Relaxed structures: IrCuAl4

One point defect at a time was put into IrCuAl4: Cu vacancy; H interstitial. The perfect cell has 24 atoms. Its lattice was held, and the atoms relaxed.

IrCuAl4 (R-3m), relaxed in r2SCAN:
{"group": "R-3m", "cell": {"a": 4.097, "c": 20.225}, "sites": [["Al", "6c", 0, 0, 0.1254], ["Al", "6c", 0, 0, 0.3753], ["Cu", "3b", 0, 0, 0.5], ["Ir", "3a", 0, 0, 0]]}

A neutral Cu vacancy in IrCuAl4 (R-3m), 24-atom cell, relaxed in r2SCAN:
{"group": "R-3m", "cell": {"a": 8.194, "c": 20.225}, "sites": [["Al", "6c", 0, 0, 0.125], ["Al", "6c", 0, 0, 0.3728], ["Al", "18h", 0.0015, 0.5008, 0.625], ["Al", "18h", 0.0037, 0.5018, 0.8748], ["Cu", "9d", 0, 0.5, 0.5], ["Ir", "3a", 0, 0, 0], ["Ir", "9e", 0, 0.5, 0]]}

A neutral Cu vacancy in IrCuAl4 (R-3m), 24-atom cell, relaxed in PBE:
{"group": "R-3m", "cell": {"a": 8.263, "c": 20.358}, "sites": [["Al", "6c", 0, 0, 0.125], ["Al", "6c", 0, 0, 0.3732], ["Al", "18h", 0.0002, 0.5001, 0.1254], ["Al", "18h", 0.0011, 0.5006, 0.6253], ["Cu", "9d", 0, 0.5, 0.5], ["Ir", "3a", 0, 0, 0], ["Ir", "9e", 0, 0.5, 0]]}

A neutral H interstitial in IrCuAl4 (R-3m), 24-atom cell, relaxed in r2SCAN:
25
Lattice="-4.0969 7.0961 0 -4.0969 -7.0961 0 0 4.7307 6.7416" pbc="T T T"
Ir -4.111 7.008 0.006
Al -4.111 -4.762 0.791
Al -6.071 -1.206 0.804
Al -2.151 -1.206 0.804
Al -4.111 2.387 0.79
H -4.111 5.771 1.053
Al -4.111 0.028 2.487
Al -6.165 3.56 2.479
Al -2.057 3.56 2.479
Al -4.111 7.147 2.577
Cu -4.111 -4.708 3.315
Cu -6.145 -1.171 3.329
Cu -2.077 -1.171 3.329
Cu -4.111 2.394 3.309
Al -4.111 -2.359 4.18
Al -6.135 1.195 4.156
Al -2.086 1.195 4.156
Al -4.111 4.753 4.152
Al -4.111 2.375 5.825
Al -6.189 5.904 5.846
Al -2.033 5.904 5.846
Al -4.111 9.395 5.791
Ir -6.143 1.174 6.685
Ir -2.079 1.174 6.685
Ir -4.111 4.76 6.678

A neutral H interstitial in IrCuAl4 (R-3m), 24-atom cell, relaxed in PBE:
25
Lattice="-4.1315 7.1559 0 -4.1315 -7.1559 0 0 4.7706 6.7859" pbc="T T T"
Ir -4.146 7.062 0.013
Al -4.146 -4.803 0.789
Al -6.12 -1.217 0.802
Al -2.171 -1.217 0.802
Al -4.146 2.407 0.785
H -4.146 5.802 1.06
Al -4.146 0.031 2.499
Al -6.217 3.593 2.491
Al -2.074 3.593 2.491
Al -4.146 7.212 2.597
Cu -4.146 -4.742 3.336
Cu -4.146 2.417 3.328
Cu -6.195 -1.179 3.352
Cu -2.096 -1.179 3.352
Al -4.146 -2.377 4.214
Al -6.187 1.208 4.185
Al -2.104 1.208 4.185
Al -4.146 4.795 4.18
Al -4.146 9.472 5.835
Al -4.146 2.395 5.867
Al -6.243 5.952 5.894
Al -2.048 5.952 5.894
Ir -6.193 1.183 6.728
Ir -2.098 1.183 6.728
Ir -4.146 4.8 6.72
